Relaxed structures: Ba2CaTcO6

In Ba2CaTcO6, a fraction x of the Ba atoms was replaced by Sr. Every composition used one cell of 20 atoms with 4 of these sites, and the atoms and the lattice relaxed.

Ba3SrCa2Tc2O12 (P-4), relaxed in r2SCAN (VASP):
{"group": "P-4", "cell": {"a": 5.86, "c": 8.372}, "sites": [["Ba", "1a", 0, 0, 0], ["Ba", "1c", 0.5, 0.5, 0], ["Ba", "1d", 0.5, 0.5, 0.5], ["Ca", "2g", 0, 0.5, 0.2497], ["O", "2g", 0, 0.5, 0.5193], ["O", "2g", 0, 0.5, 0.9762], ["O", "4h", 0.1928, 0.7631, 0.7424], ["O", "4h", 0.2597, 0.3048, 0.7498], ["Sr", "1b", 0, 0, 0.5], ["Tc", "2g", 0, 0.5, 0.7464]]}

BaSrCaTcO6 (I-4), relaxed in PBEsol (our DFT code):
{"group": "I-4", "cell": {"a": 5.761, "c": 8.33}, "sites": [["Ba", "2c", 0, 0.5, 0.25], ["Ca", "2a", 0, 0, 0], ["O", "4e", 0, 0, 0.27], ["O", "8g", 0.1779, 0.2782, 0.5093], ["Sr", "2d", 0, 0.5, 0.75], ["Tc", "2b", 0, 0, 0.5]]}

BaSrCaTcO6 (I-4), relaxed in r2SCAN (VASP):
{"group": "I-4", "cell": {"a": 5.809, "c": 8.382}, "sites": [["Ba", "2c", 0, 0.5, 0.25], ["Ca", "2a", 0, 0, 0], ["O", "4e", 0, 0, 0.271], ["O", "8g", 0.1805, 0.2737, 0.5091], ["Sr", "2d", 0, 0.5, 0.75], ["Tc", "2b", 0, 0, 0.5]]}

BaSr3Ca2Tc2O12 (P-4), relaxed in r2SCAN (VASP):
{"group": "P-4", "cell": {"a": 5.767, "c": 8.362}, "sites": [["Ba", "1c", 0.5, 0.5, 0], ["Ca", "2g", 0, 0.5, 0.2495], ["O", "2g", 0, 0.5, 0.5178], ["O", "2g", 0, 0.5, 0.9771], ["O", "4h", 0.1722, 0.7824, 0.7506], ["O", "4h", 0.2791, 0.3257, 0.7408], ["Sr", "1a", 0, 0, 0], ["Sr", "1b", 0, 0, 0.5], ["Sr", "1d", 0.5, 0.5, 0.5], ["Tc", "2g", 0, 0.5, 0.7459]]}

Sr2CaTcO6 (I4/m), relaxed in PBEsol (our DFT code):
{"group": "I4/m", "cell": {"a": 5.678, "c": 8.289}, "sites": [["Ca", "2a", 0, 0, 0], ["O", "4e", 0, 0, 0.2688], ["O", "8h", 0.1642, 0.2914, 0.5], ["Sr", "4d", 0, 0.5, 0.25], ["Tc", "2b", 0, 0, 0.5]]}

Sr2CaTcO6 (I4/m), relaxed in r2SCAN (VASP):
{"group": "I4/m", "cell": {"a": 5.72, "c": 8.346}, "sites": [["Ca", "2a", 0, 0, 0], ["O", "4e", 0, 0, 0.2696], ["O", "8h", 0.1658, 0.2877, 0.5], ["Sr", "4d", 0, 0.5, 0.25], ["Tc", "2b", 0, 0, 0.5]]}
